FeCo3Ni3 (I4mm)

This crystal was built from RuCo3Ni3 (I4mm; itself made from Co by substitution) by replacing Ru by Fe.

The geometry is from PBEsol (VASP, 500 eV cutoff) under symmetry constraints. Values from the hybrid HSE06 (our DFT code) and the machine-learned potential PET-OMat-S follow a separate relaxation.

Computing times, on virtual CPUs of a shared AMD EPYC server
Method | k-points | One run
PBEsol (VASP) | 14×14×14 | not given
SCAN+rVV10 (VASP) | 14×14×14 | not given
r2SCAN (our DFT code) | 14×14×14 | 3.1 min on 2 CPUs
HSE06 (our DFT code) | 11×11×11 | 2.5 min on 16 CPUs
PET-OMat-S | n/a | under 1 s on 1 CPU
PBEsol+DMFT (w2dynamics) | 14×14×14 | not given
One run is the wall time to compute the 7-atom cell from scratch, at fixed geometry with those k-points, plus any analysis of its bands, orbitals and charges, which differs between methods. DMFT's k-points and times are for primitive cells, which can have fewer atoms, and one run covers its bands and all the iterations of its loop.

HSE06 tends to make a metal's bands too wide and its moments too large, so a GGA is often nearer to measurement. The density of states is a broadened average over interpolated bands, and can be 20% or more from the value at the Fermi level itself. The spins were started parallel, and another order may lie lower.

The crystal is tetragonal (I4mm). Its primitive cell in POSCAR format:
FeCo3Ni3
1.0
-2.4468 0 0
0 2.4468 0
1.2234 -1.2234 -12.2569
Co Ni Fe
3 3 1
Direct
0.9999 0.9999 0.9999
0.1434 0.1434 0.2867
0.712 0.712 0.424
0.5712 0.5712 0.1424
0.8579 0.8579 0.7157
0.43 0.43 0.86
0.2857 0.2857 0.5713

Property | Method and value
Formation energy (eV/atom) | PBEsol gives −0.006, HSE06 gives −0.113, PET-OMat-S gives −0.010
Spin moment per atom (μB) | PBEsol gives 1.30, HSE06 gives 1.60
Volume per atom (Å³) | PBEsol gives 10.48, HSE06 gives 11.42, PET-OMat-S gives 10.91
Bulk modulus (GPa) | PET-OMat-S gives 171
Density of states at E_F (states/eV per atom) | PBEsol gives 0.92, HSE06 gives 0.39
Highest phonon at Γ (cm⁻¹) | PET-OMat-S gives 282

It has no band gap in PBEsol, and the states at the Fermi level are mainly Co d and Ni d. It has none in HSE06 either. The hybrid HISS in our DFT code has no result, as its relaxation didn't settle in 14 steps. Dynamical mean-field theory (PBEsol+DMFT in w2dynamics; U = 7.3 eV and J = 0.88 eV on Co d; U = 6.6 eV and J = 0.82 eV on Fe d; U = 8.5 eV and J = 0.93 eV on Ni d) describes the paramagnet at 600 K. Such results depend on U and J. The paramagnet is a metal whose carriers scatter off the localised d electrons of Fe, so no mass enhancement is given. It has unscreened d moments of up to 1.9 μB.

At 0 K, r2SCAN in our DFT code finds no imaginary vibration at the zone centre.